Relaxed structures: Ga2PSb

Superlattices of Ga2PSb and Al2PSb were built with (10-10) interfaces. Each has n planes of Ga and then n of Al, and n was varied. Indices refer to the conventional cell of the ordered crystal (R3m). On the cubic axes of the simpler crystal in which P and Sb aren't told apart, (10-10) is of the type {211}. Each stands free: its atoms and lattice relaxed, so the two kinds of layer share one in-plane lattice. The two pure crystals are given unstrained, in the same structure.

Ga2PSb (R3m), relaxed in PBE (VASP):
{"group": "R3m", "cell": {"a": 4.146, "c": 20.387}, "sites": [["Ga", "3a", 0, 0, 0.5072], ["Ga", "3a", 0, 0, 0.992], ["P", "3a", 0, 0, 0.8753], ["Sb", "3a", 0, 0, 0.3755]]}

AlGaPSb (Pm), 1 + 1 superlattice, relaxed in PBE (VASP):
{"group": "Pm", "cell": {"a": 7.17, "b": 4.149, "c": 7.205, "beta": 109.25}, "sites": [["Al", "1a", 0.0085, 0, 0.0281], ["Al", "1a", 0.4919, 0, 0.4743], ["Ga", "1b", 0.5084, 0.5, 0.0214], ["Ga", "1b", 0.9927, 0.5, 0.4812], ["P", "1a", 0.1264, 0, 0.3771], ["P", "1b", 0.6231, 0.5, 0.3731], ["Sb", "1a", 0.6246, 0, 0.8698], ["Sb", "1b", 0.1242, 0.5, 0.875]]}

AlGaPSb (Pm), 1 + 1 superlattice, relaxed in LDA (CP2K):
{"group": "Pm", "cell": {"a": 7.028, "b": 4.068, "c": 7.059, "beta": 109.25}, "sites": [["Al", "1a", 0.0079, 0, 0.0268], ["Al", "1a", 0.4927, 0, 0.4754], ["Ga", "1b", 0.5078, 0.5, 0.0206], ["Ga", "1b", 0.9931, 0.5, 0.4813], ["P", "1a", 0.1257, 0, 0.378], ["P", "1b", 0.6246, 0.5, 0.3731], ["Sb", "1a", 0.6242, 0, 0.8702], ["Sb", "1b", 0.124, 0.5, 0.8746]]}

AlGaPSb (Pm), 2 + 2 superlattice, relaxed in PBE (VASP):
{"group": "Pm", "cell": {"a": 8.325, "b": 4.149, "c": 11.722, "beta": 90.29}, "sites": [["Al", "1a", 0.0191, 0, 0.9914], ["Al", "1a", 0.983, 0, 0.5085], ["Al", "1b", 0.2329, 0.5, 0.7572], ["Al", "1b", 0.2682, 0.5, 0.2419], ["Ga", "1a", 0.4879, 0, 0.0067], ["Ga", "1a", 0.5149, 0, 0.492], ["Ga", "1b", 0.7366, 0.5, 0.2579], ["Ga", "1b", 0.7641, 0.5, 0.7416], ["P", "1a", 0.2507, 0, 0.8732], ["P", "1a", 0.7497, 0, 0.3763], ["P", "1b", 0.5007, 0.5, 0.1252], ["P", "1b", 0.9992, 0.5, 0.6247], ["Sb", "1a", 0.2466, 0, 0.3764], ["Sb", "1a", 0.7503, 0, 0.8754], ["Sb", "1b", 0.4972, 0.5, 0.6255], ["Sb", "1b", 0.9988, 0.5, 0.126]]}

AlGaPSb (Pm), 2 + 2 superlattice, relaxed in LDA (CP2K):
{"group": "Pm", "cell": {"a": 8.158, "b": 4.068, "c": 11.486, "beta": 90.25}, "sites": [["Al", "1a", 0.018, 0, 0.9923], ["Al", "1a", 0.9829, 0, 0.5079], ["Al", "1b", 0.2349, 0.5, 0.7573], ["Al", "1b", 0.2671, 0.5, 0.2422], ["Ga", "1a", 0.4893, 0, 0.0067], ["Ga", "1a", 0.5146, 0, 0.492], ["Ga", "1b", 0.7353, 0.5, 0.2573], ["Ga", "1b", 0.7636, 0.5, 0.7421], ["P", "1a", 0.2524, 0, 0.8744], ["P", "1a", 0.7486, 0, 0.375], ["P", "1b", 0.5012, 0.5, 0.1246], ["P", "1b", 0.9991, 0.5, 0.625], ["Sb", "1a", 0.2469, 0, 0.3764], ["Sb", "1a", 0.7504, 0, 0.8754], ["Sb", "1b", 0.4982, 0.5, 0.625], ["Sb", "1b", 0.9976, 0.5, 0.1266]]}

Al2PSb (R3m), relaxed in LDA (CP2K):
{"group": "R3m", "cell": {"a": 4.071, "c": 20.041}, "sites": [["Al", "3a", 0, 0, 0.0079], ["Al", "3a", 0, 0, 0.4927], ["P", "3a", 0, 0, 0.1254], ["Sb", "3a", 0, 0, 0.6239]]}
